Monoclinic HfMoZr2Se8 from first principles

This crystal was derived from HfMoSn2Se8 (C2/m; itself made from SnSe2 by substitution) by replacing Sn by Zr.

How was it computed?
r2SCAN+rVV10: meta-GGA DFT (VASP), gave the structure
rev-vdW-DF2: plane-wave DFT (VASP), relaxed for itself

Computing times, on virtual CPUs of a shared AMD EPYC server
Method | k-points | One run
r2SCAN+rVV10 (VASP) | 5×5×5 | not given
rev-vdW-DF2 (VASP) | 5×5×5 | not given
r2SCAN-L (VASP) | 5×5×5 | not given
HSE06 (VASP) | 3×3×3 | not given
PBEsol+DMFT (w2dynamics) | 6×6×6 | 20 min on 8 CPUs
One run is the wall time to compute the 12-atom cell from scratch, at fixed geometry with those k-points, plus any analysis of its bands, orbitals and charges, which differs between methods. DMFT's k-points and times are for primitive cells, which can have fewer atoms, and one run covers its bands and all the iterations of its loop.

The density of states is a broadened average over interpolated bands, and can be 20% or more from the value at the Fermi level itself.

Where are the atoms?
data_HfMoZr2Se8
_symmetry_space_group_name_H-M 'C2/m'
_symmetry_Int_Tables_number 12
_cell_length_a 12.364
_cell_length_b 7.335
_cell_length_c 8.857
_cell_angle_alpha 90
_cell_angle_beta 134.26
_cell_angle_gamma 90
loop_
_atom_site_label
_atom_site_fract_x
_atom_site_fract_y
_atom_site_fract_z
Se1 0.4685 0 0.1783
Se2 0.2925 0.2435 0.341
Se3 0.0343 0 0.8302
Mo1 0 0.5 0.5
Zr1 0.25 0.25 0
Hf1 0 0 0.5

What does the calculation predict?
Property | Method and value
Formation energy (eV/atom) | r2SCAN+rVV10 gives −1.229, rev-vdW-DF2 gives −1.076
Volume per atom (Å³) | r2SCAN+rVV10 gives 23.97, rev-vdW-DF2 gives 23.41
Density of states within 0.4 eV of E_F (states/eV per atom) | r2SCAN+rVV10 gives 0.46, rev-vdW-DF2 gives 0.49

It has no band gap in r2SCAN+rVV10, and the states at the Fermi level are mainly Mo d and Se p. Dynamical mean-field theory (PBEsol+DMFT in w2dynamics; U = 3.2 eV and J = 0.53 eV on Mo d; a static U of 3 eV on Se p) describes the paramagnet at 600 K. Such results depend on U and J, and some true Mott insulators stay metals. The paramagnet is a metal whose quasiparticles are damped, so its mass enhancement is rough. It has a mass enhancement of 1.8 and unscreened d moments of up to 1.3 μB.